Relaxed structures: VPt2Se4Te2

Hydrostatic pressure was applied to VPt2Se4Te2. The atoms and the lattice relaxed at each pressure.

VPt2Se4Te2 (P-3m1), at 2 GPa, spin-polarized, relaxed in PBE+D3(BJ) (VASP):
{"group": "P-3m1", "cell": {"a": 3.79, "c": 15.169}, "sites": [["Pt", "2c", 0, 0, 0.3242], ["Se", "2d", "1/3", "2/3", 0.0878], ["Se", "2d", "1/3", "2/3", 0.7629], ["Te", "2d", "1/3", "2/3", 0.418], ["V", "1a", 0, 0, 0]]}

VPt2Se4Te2 (P-3m1), at 4 GPa, spin-polarized, relaxed in PBE+D3(BJ) (VASP):
{"group": "P-3m1", "cell": {"a": 3.77, "c": 14.963}, "sites": [["Pt", "2c", 0, 0, 0.3239], ["Se", "2d", "1/3", "2/3", 0.0887], ["Se", "2d", "1/3", "2/3", 0.7644], ["Te", "2d", "1/3", "2/3", 0.4191], ["V", "1a", 0, 0, 0]]}

VPt2Se4Te2 (P-3m1), at 6 GPa, spin-polarized, relaxed in PBE+D3(BJ) (VASP):
{"group": "P-3m1", "cell": {"a": 3.752, "c": 14.798}, "sites": [["Pt", "2c", 0, 0, 0.3236], ["Se", "2d", "1/3", "2/3", 0.0894], ["Se", "2d", "1/3", "2/3", 0.7657], ["Te", "2d", "1/3", "2/3", 0.4199], ["V", "1a", 0, 0, 0]]}
